Relaxed structures: LiH3O2

In LiH3O2, a fraction x of the O atoms was replaced by S. Every composition used one cell of 12 atoms with 4 of these sites, and the atoms and the lattice relaxed.

Li2H6SO3 (Amm2), unstable to distortion according to a learned potential, relaxed in rev-vdW-DF2 (VASP):
{"group": "Amm2", "cell": {"a": 4.025, "b": 6.558, "c": 8.272}, "sites": [["H", "4e", 0.5, 0.1229, 0.3296], ["H", "8f", 0.1946, 0.1893, 0.5697], ["Li", "2a", 0, 0, 0.1799], ["Li", "2a", 0, 0, 0.8659], ["O", "2b", 0.5, 0, 0.2604], ["O", "4d", 0, 0.2278, 0.0256], ["S", "2b", 0.5, 0, 0.7044]]}

Li2H6SO3 (Amm2), unstable to distortion according to a learned potential, relaxed in r2SCAN+D3(BJ) (VASP):
{"group": "Amm2", "cell": {"a": 4.017, "b": 6.529, "c": 8.004}, "sites": [["H", "4e", 0.5, 0.1213, 0.3334], ["H", "8f", 0.1929, 0.1916, 0.5687], ["Li", "2a", 0, 0, 0.1851], ["Li", "2a", 0, 0, 0.862], ["O", "2b", 0.5, 0, 0.262], ["O", "4d", 0, 0.2258, 0.0244], ["S", "2b", 0.5, 0, 0.7006]]}

LiH3SO (C2/m), unstable to distortion according to a learned potential, relaxed in rev-vdW-DF2 (VASP):
{"group": "C2/m", "cell": {"a": 7.687, "b": 9.367, "c": 4.08, "beta": 110.35}, "sites": [["H", "4i", 0.247, 0.5, 0.1137], ["H", "8j", 0.1399, 0.3829, 0.6687], ["Li", "4g", 0, 0.1321, 0], ["O", "4i", 0.2021, 0, 0.0751], ["S", "4h", 0, 0.2823, 0.5]]}

LiH3SO (C2/m), unstable to distortion according to a learned potential, relaxed in r2SCAN+D3(BJ) (VASP):
{"group": "C2/m", "cell": {"a": 7.528, "b": 9.243, "c": 4.011, "beta": 109.39}, "sites": [["H", "4i", 0.2447, 0.5, 0.1184], ["H", "8j", 0.141, 0.3853, 0.6728], ["Li", "4g", 0, 0.1334, 0], ["O", "4i", 0.2029, 0, 0.0717], ["S", "4h", 0, 0.2849, 0.5]]}

Li2H6S3O (Cm), unstable to distortion according to a learned potential, relaxed in rev-vdW-DF2 (VASP):
{"group": "Cm", "cell": {"a": 8.442, "b": 9.751, "c": 4.16, "beta": 106.07}, "sites": [["H", "2a", 0.2325, 0.5, 0.0883], ["H", "2a", 0.2604, 0, 0.8018], ["H", "4b", 0.1361, 0.369, 0.6591], ["H", "4b", 0.3924, 0.1279, 0.3751], ["Li", "4b", 0.4616, 0.363, 0.9899], ["O", "2a", 0.2942, 0.5, 0.9213], ["S", "2a", 0.2095, 0, 0.0827], ["S", "4b", 0.0116, 0.2746, 0.529]]}

Li2H6S3O (Cm), unstable to distortion according to a learned potential, relaxed in r2SCAN+D3(BJ) (VASP):
{"group": "Cm", "cell": {"a": 8.298, "b": 9.594, "c": 4.116, "beta": 105.15}, "sites": [["H", "2a", 0.2378, 0.5, 0.2067], ["H", "2a", 0.2693, 0, 0.9057], ["H", "4b", 0.1075, 0.3755, 0.6279], ["H", "4b", 0.3635, 0.1269, 0.3364], ["Li", "4b", 0.0389, 0.1392, 0.0092], ["O", "2a", 0.2064, 0, 0.073], ["S", "2a", 0.2911, 0.5, 0.9265], ["S", "4b", 0.4878, 0.2217, 0.4705]]}

LiH3S2 (C2/m), relaxed in rev-vdW-DF2 (VASP):
{"group": "C2/m", "cell": {"a": 9.493, "b": 10.459, "c": 4.203, "beta": 108.86}, "sites": [["H", "4i", 0.2451, 0.5, 0.1187], ["H", "8j", 0.1131, 0.3512, 0.6067], ["Li", "4g", 0, 0.1406, 0], ["S", "4h", 0, 0.2608, 0.5], ["S", "4i", 0.2157, 0, 0.1642]]}

LiH3S2 (C2/m), relaxed in r2SCAN+D3(BJ) (VASP):
{"group": "C2/m", "cell": {"a": 9.139, "b": 10.54, "c": 4.152, "beta": 107.72}, "sites": [["H", "4i", 0.2336, 0.5, 0.125], ["H", "8j", 0.1146, 0.3475, 0.6109], ["Li", "4g", 0, 0.1374, 0], ["S", "4h", 0, 0.2581, 0.5], ["S", "4i", 0.2217, 0, 0.1546]]}
